Relaxed structures: FeCu4S4

In FeCu4S4, a fraction x of the S atoms was replaced by Se. Every composition used one cell of 9 atoms with 4 of these sites, and the atoms and the lattice relaxed.

FeCu4S4 (I-42m), spin-polarized, relaxed in PBEsol (GPAW):
{"group": "I-42m", "cell": {"a": 5.283, "c": 10.471}, "sites": [["Cu", "4c", 0, 0.5, 0], ["Cu", "4e", 0, 0, 0.2519], ["Fe", "2a", 0, 0, 0], ["S", "8i", 0.2486, 0.2486, 0.8743]]}

FeCu4SeS3 (Cm), spin-polarized, relaxed in PBEsol (GPAW):
{"group": "Cm", "cell": {"a": 7.574, "b": 7.504, "c": 6.504, "beta": 125.08}, "sites": [["Cu", "2a", 0.2258, 0, 0.4894], ["Cu", "2a", 0.2599, 0.5, 0.4931], ["Cu", "4b", 0.2592, 0.2445, 0.011], ["Fe", "2a", 0.0025, 0, 0.0005], ["S", "2a", 0.1262, 0, 0.7552], ["S", "4b", 0.1255, 0.2493, 0.2499], ["Se", "2a", 0.1162, 0.5, 0.74]]}

FeCu4Se2S2 (Fmm2), spin-polarized, relaxed in PBEsol (GPAW):
{"group": "Fmm2", "cell": {"a": 7.526, "b": 7.674, "c": 10.855}, "sites": [["Cu", "4a", 0, 0, 0.2553], ["Cu", "4a", 0, 0, 0.7618], ["Cu", "8b", 0.25, 0.25, 0.4891], ["Fe", "4a", 0, 0, 0.9993], ["S", "8d", 0.2498, 0, 0.376], ["Se", "8c", 0, 0.2463, 0.6267]]}

FeCu4Se3S (Cm), spin-polarized, relaxed in PBEsol (GPAW):
{"group": "Cm", "cell": {"a": 7.654, "b": 7.731, "c": 6.65, "beta": 124.45}, "sites": [["Cu", "2a", 0.2268, 0, 0.4793], ["Cu", "2a", 0.2706, 0.5, 0.5043], ["Cu", "4b", 0.2515, 0.2561, 0.0109], ["Fe", "2a", 0.498, 0.5, 0.0006], ["S", "2a", 0.3711, 0.5, 0.2425], ["Se", "2a", 0.3833, 0, 0.256], ["Se", "4b", 0.3736, 0.2454, 0.7477]]}

FeCu4Se4 (I-42m), spin-polarized, relaxed in PBEsol (GPAW):
{"group": "I-42m", "cell": {"a": 5.498, "c": 11.113}, "sites": [["Cu", "4c", 0, 0.5, 0], ["Cu", "4e", 0, 0, 0.241], ["Fe", "2a", 0, 0, 0], ["Se", "8i", 0.2445, 0.2445, 0.3747]]}
